Mg4TeS3 (P-43m)

This crystal was modelled from MgTe (F-43m) by replacing 75% of the Te by S in an ordered pattern.

How was it computed?
We optimised the atoms and lattice with plane-wave r2SCAN in VASP, keeping the symmetry. We then ran the hybrid HSE06 (VASP) on the result.

Computing times, on virtual CPUs of a shared Intel Xeon server
Method | k-points | One run
r2SCAN (VASP) | 4×4×4 | not given
MS2 (GPAW) | 4×4×4 | 2.9 min on 2 CPUs
HSE06 (VASP) | 2×2×2 | not given
One run is the wall time to compute the 8-atom cell from scratch, at fixed geometry with those k-points, plus any analysis of its bands, orbitals and charges, which differs between methods.

Spin-orbit coupling is left out of the properties listed below, though the crystal holds Te. The formation energy's elemental references include the S8 molecule. For the thermal conductivity, force constants were fitted to randomly displaced supercells, with k-meshes of their own, for the phonons' Boltzmann equation with three-phonon, four-phonon and isotope scattering. The crystal is perfect, ordered and at its 0 K volume, and conduction and scattering by electrons are left out. With r2SCAN or PBEsol, half of about 90 measured crystals came within a fifth and nine in ten within a factor of 2, not counting the softest and most anharmonic, for which no value is given. Where no program gave Born charges under r2SCAN, PBEsol's were used, which in eleven tests changed a value by up to 4%. A random alloy can conduct several times less than an ordered one, and tens of times less if its masses differ widely. A learned potential lacks long-range dipole forces, and is typically 10 to 25% from DFT.

Where are the atoms?
data_Mg4TeS3
_symmetry_space_group_name_H-M 'P-43m'
_symmetry_Int_Tables_number 215
_cell_length_a 5.852
_cell_length_b 5.852
_cell_length_c 5.852
_cell_angle_alpha 90
_cell_angle_beta 90
_cell_angle_gamma 90
loop_
_atom_site_label
_atom_site_fract_x
_atom_site_fract_y
_atom_site_fract_z
Mg1 0.2336 0.2336 0.7664
S1 0 0 0.5
Te1 0.5 0.5 0.5

What is known of its stability?
At 0 K, r2SCAN finds no imaginary vibration at the zone centre. Its r2SCAN energy of mixing from MgTe and MgS in the F-43m structure is +48 meV/atom.

What does the calculation predict?
Method | Band gap (eV) | Formation energy (eV/atom) | Volume per atom (Å³) | Mean lattice thermal conductivity at 300 K (W/(m K))
r2SCAN | 2.51 | −1.457 | 25.05 | 14.5
HSE06 | 2.90 | n/a | n/a | n/a

In r2SCAN the gap is nearly direct in this ordered cell; the valence edge is mainly Te p and S p; the conduction edge is mainly S s and Mg s. PBEsol in the program VASP disagrees on the mean lattice thermal conductivity at 300 K, giving 10.5 W/(m K). Local-orbital vdW-DF2 in the program SIESTA disagrees on the volume per atom, giving 26.93 Å³.